Computed properties of P3NbN4O4 (Cm)

P3NbN4O4 was built from Ta3NbN4O4 (Cm; itself made from TaNO by substitution) by replacing Ta by P.

How was it computed?
VASP relaxed the cell in r2SCAN, with PBE PAW potentials (N, O, P, Nb_sv), a 520 eV cutoff, Gaussian smearing of 0.02 eV. That geometry also served for the hybrid PBE0 (VASP).

Computing times, on virtual CPUs of a shared server
Method | k-points | One run
r2SCAN (VASP) | 7×7×4 | not given
r2SCAN (GPAW) | 7×7×4 | 9 min on 8 CPUs
SCAN (GPAW) | 7×7×4 | 12 min on 6 CPUs
PBE0 (VASP) | 4×4×2 | not given
One run is the wall time to compute the 12-atom cell from scratch, at fixed geometry with those k-points, plus any analysis of its bands, orbitals and charges, which differs between methods.

An atom moved by 0.8 Å as the cell relaxed, so its bonds may not be those that it was built with. The cell's proportions changed by 35% as it relaxed. A machine-learned potential finds that this structure, once disturbed, distorts and gains at least 225 meV per atom. The formation energy's elemental references include orthorhombic P.

What does the calculation predict?
Band gap (eV): r2SCAN gives 2.21, PBE0 gives 3.79
Formation energy (eV/atom): r2SCAN gives −1.188
Volume per atom (Å³): r2SCAN gives 10.02
Harmonic-mean electron mass (m_e): r2SCAN gives 0.811

In r2SCAN the gap is indirect; the valence edge is mainly N p and O p; the conduction edge is mainly Nb d.

What is known of its stability?
At 0 K, the machine-learned potential PET-OMAD-S finds it unstable, with imaginary vibration at the zone centre (down to 247i cm⁻¹).

Where are the atoms?
Monoclinic, Cm (No. 8), with a = 10.564 Å, b = 3.490 Å, c = 7.071 Å, β = 112.7°
N 2a (0.2170, 0, 0.786), 2a (0.7872, 0, 0.221), 2a (0.5620, 0, 0.865), 2a (0.4571, 0, 0.095)
O 2a (0.3560, 0, 0.571), 2a (0.5803, 0, 0.502), 2a (0.1505, 0, 0.179), 2a (0.8462, 0, 0.801)
Nb 2a (0.3723, 0, 0.313)
P 2a (0.3855, 0, 0.815), 2a (0.6180, 0, 0.117), 2a (0.6679, 0, 0.735)